Relaxed structures: Li2O

In Li2O, one Li atom in 16 was replaced by Na, Zn or Pb. All runs used one cell of 24 atoms, in which the atoms and the lattice relaxed.

Na substituting for Li in Li2O (Fm-3m), 1 in 16, relaxed in PBEsol (VASP):
{"group": "F-43m", "cell": {"a": 9.338}, "sites": [["Li", "4a", 0, 0, 0], ["Li", "4b", 0, 0, 0.5], ["Li", "4c", 0.25, 0.25, 0.25], ["Li", "24f", 0, 0, 0.2544], ["Li", "24g", 0.0062, 0.25, 0.25], ["Na", "4d", 0.25, 0.25, 0.75], ["O", "16e", 0.1185, 0.1185, 0.6185], ["O", "16e", 0.1256, 0.1256, 0.1256]]}

Zn substituting for Li in Li2O (Fm-3m), 1 in 16, spin-polarized, relaxed in PBEsol (VASP):
{"group": "F-43m", "cell": {"a": 9.381}, "sites": [["Li", "4a", 0, 0, 0], ["Li", "4b", 0, 0, 0.5], ["Li", "4c", 0.25, 0.25, 0.25], ["Li", "24f", 0, 0, 0.2495], ["Li", "24g", 0.0079, 0.25, 0.25], ["O", "16e", 0.1191, 0.1191, 0.6191], ["O", "16e", 0.1261, 0.1261, 0.1261], ["Zn", "4d", 0.25, 0.25, 0.75]]}

Pb substituting for Li in Li2O (Fm-3m), 1 in 16, relaxed in PBEsol (VASP):
{"group": "F-43m", "cell": {"a": 9.684}, "sites": [["Li", "4a", 0, 0, 0], ["Li", "4b", 0, 0, 0.5], ["Li", "4c", 0.25, 0.25, 0.25], ["Li", "24f", 0, 0, 0.2554], ["Li", "24g", 0.0206, 0.25, 0.25], ["O", "16e", 0.1105, 0.1105, 0.6105], ["O", "16e", 0.1287, 0.1287, 0.1287], ["Pb", "4d", 0.25, 0.25, 0.75]]}
